Relaxed structures: GaB2P2Sb

Films of GaB2P2Sb with (11-20) faces were cut to different thicknesses. Each has the bulk's composition, and bare surfaces. Indices refer to the conventional cell of the ordered crystal (P3m1). The in-plane lattice was held at the bulk's, and all atoms relaxed.

The (11-20) surface of GaB2P2Sb (P3m1), 3.6 Å film, relaxed in r2SCAN (VASP):
12
Lattice="8.9071 0 0 0 6.2344 0 0 0 14.793" pbc="T T F"
P 1.097 1.224 6.134
Sb 3.738 5.232 6.256
P 6.648 3.361 6.876
B 2.764 0.909 6.963
Ga 8.904 2.945 7.238
B 5.797 5.032 7.186
B 5.797 1.915 7.607
Ga 8.904 6.062 7.555
B 2.764 4.026 7.83
P 6.648 0.244 7.917
Sb 3.738 2.115 8.537
P 1.097 4.341 8.659

The (11-20) surface of GaB2P2Sb (P3m1), 3.6 Å film, relaxed in PBEsol (VASP):
12
Lattice="8.8842 0 0 0 6.2061 0 0 0 14.793" pbc="T T F"
P 1.1 1.215 6.114
Sb 3.727 5.212 6.26
P 6.631 3.352 6.868
B 2.754 0.903 6.969
Ga 0.002 2.923 7.245
B 5.776 5.012 7.188
Ga 0.002 6.027 7.548
B 5.776 1.909 7.605
B 2.754 4.006 7.824
P 6.631 0.249 7.925
Sb 3.727 2.109 8.533
P 1.1 4.318 8.679

The (11-20) surface of GaB2P2Sb (P3m1), 5.4 Å film, relaxed in r2SCAN (VASP):
18
Lattice="8.9071 0 0 0 6.2344 0 0 0 16.5861" pbc="T T F"
P 0.926 0.986 6.114
Sb 3.844 5.25 6.408
P 6.465 3.241 6.615
Ga 8.749 2.968 6.729
B 2.654 0.914 6.767
B 5.938 4.962 7.394
Ga 0.21 0.184 8.293
P 6.751 0.232 8.293
B 6.11 2.139 8.293
Sb 3.753 2.16 8.293
P 1.024 4.24 8.293
B 2.935 4.28 8.293
B 5.938 4.962 9.192
B 2.654 0.914 9.82
Ga 8.749 2.968 9.857
P 6.465 3.241 9.971
Sb 3.844 5.25 10.178
P 0.926 0.986 10.472

The (11-20) surface of GaB2P2Sb (P3m1), 5.4 Å film, relaxed in PBEsol (VASP):
18
Lattice="8.8842 0 0 0 6.2061 0 0 0 16.5861" pbc="T T F"
P 0.921 0.966 6.104
Sb 3.842 5.228 6.414
P 6.428 3.228 6.61
Ga 8.715 2.943 6.746
B 2.639 0.903 6.791
B 5.926 4.946 7.397
Ga 0.228 0.198 8.293
P 6.738 0.245 8.293
B 6.099 2.142 8.293
Sb 3.754 2.15 8.293
P 1.032 4.22 8.293
B 2.943 4.266 8.293
B 5.926 4.946 9.189
B 2.639 0.903 9.795
Ga 8.715 2.943 9.84
P 6.428 3.228 9.976
Sb 3.842 5.228 10.172
P 0.921 0.966 10.482

The (11-20) surface of GaB2P2Sb (P3m1), 7.2 Å film, relaxed in r2SCAN (VASP):
24
Lattice="8.9071 0 0 0 6.2344 0 0 0 18.3791" pbc="T T F"
P 0.972 0.983 6.054
Sb 3.751 5.166 6.215
B 2.742 0.883 6.731
P 6.503 3.225 6.748
Ga 8.811 2.901 6.809
B 5.846 5.043 7.142
Ga 0.106 0.127 8.128
B 2.922 4.237 8.221
P 6.622 0.105 8.333
Sb 3.705 2.138 8.289
P 1.005 4.247 8.289
B 6.003 2.117 8.363
P 6.622 3.222 10.046
B 6.003 5.234 10.016
P 1.005 1.129 10.09
Sb 3.705 5.256 10.091
B 2.922 1.12 10.158
Ga 0.106 3.244 10.251
B 5.846 1.926 11.237
P 6.503 0.108 11.631
B 2.742 4.001 11.648
Ga 8.811 6.019 11.57
Sb 3.751 2.049 12.164
P 0.972 4.1 12.325

The (11-20) surface of GaB2P2Sb (P3m1), 7.2 Å film, relaxed in PBEsol (VASP):
24
Lattice="8.8842 0 0 0 6.2061 0 0 0 18.3791" pbc="T T F"
P 0.981 0.966 6.039
Sb 3.747 5.14 6.233
B 2.737 0.879 6.743
Ga 8.78 2.867 6.831
P 6.469 3.21 6.773
B 5.826 5.023 7.175
Ga 0.111 0.144 8.128
B 2.917 4.221 8.22
P 6.605 0.119 8.347
Sb 3.696 2.127 8.295
P 1.007 4.233 8.29
B 5.987 2.102 8.385
P 6.605 3.222 10.032
B 5.987 5.205 9.994
P 1.007 1.13 10.089
Sb 3.696 5.23 10.084
B 2.917 1.118 10.159
Ga 0.111 3.247 10.251
B 5.826 1.92 11.204
Ga 8.78 5.97 11.549
P 6.469 0.106 11.606
B 2.737 3.982 11.636
Sb 3.747 2.037 12.146
P 0.981 4.069 12.34

The (11-20) surface of GaB2P2Sb (P3m1), 9.0 Å film, relaxed in r2SCAN (VASP):
30
Lattice="8.9071 0 0 0 6.2344 0 0 0 20.1722" pbc="T T F"
P 0.934 0.941 6.046
Sb 3.777 5.165 6.179
B 2.716 0.863 6.704
Ga 8.803 2.876 6.776
P 6.49 3.209 6.78
B 5.836 5.029 7.181
Ga 0.082 0.091 8.136
Sb 3.69 2.124 8.246
P 1.038 4.24 8.198
B 2.97 4.242 8.211
P 6.613 0.089 8.408
B 5.987 2.12 8.422
P 0.917 1.09 10.086
B 2.845 1.104 10.086
P 6.565 3.139 10.086
Ga 0.059 3.235 10.086
B 6.04 5.237 10.086
Sb 3.721 5.265 10.086
B 5.987 2.12 11.75
P 6.613 0.089 11.764
Sb 3.69 2.124 11.926
Ga 0.082 0.091 12.036
P 1.038 4.24 11.974
B 2.97 4.242 11.962
B 5.836 5.029 12.991
Ga 8.803 2.876 13.396
P 6.49 3.209 13.392
B 2.716 0.863 13.468
Sb 3.777 5.165 13.993
P 0.934 0.941 14.126

The (11-20) surface of GaB2P2Sb (P3m1), 9.0 Å film, relaxed in PBEsol (VASP):
30
Lattice="8.8842 0 0 0 6.2061 0 0 0 20.1722" pbc="T T F"
P 0.938 0.92 6.037
Sb 3.772 5.141 6.192
B 2.708 0.858 6.719
Ga 8.772 2.838 6.807
P 6.457 3.195 6.805
B 5.812 5.009 7.213
Ga 0.08 0.096 8.137
P 1.048 4.223 8.198
B 2.977 4.233 8.214
Sb 3.683 2.113 8.251
P 6.591 0.1 8.425
B 5.973 2.105 8.44
P 0.914 1.088 10.086
B 2.836 1.104 10.086
P 6.54 3.132 10.086
Ga 0.056 3.236 10.086
Sb 3.721 5.246 10.086
B 6.031 5.21 10.086
P 6.591 0.1 11.748
B 5.973 2.105 11.732
Sb 3.683 2.113 11.921
Ga 0.08 0.096 12.035
P 1.048 4.223 11.974
B 2.977 4.233 11.958
B 5.812 5.009 12.959
Ga 8.772 2.838 13.366
P 6.457 3.195 13.367
B 2.708 0.858 13.453
Sb 3.772 5.141 13.98
P 0.938 0.92 14.136
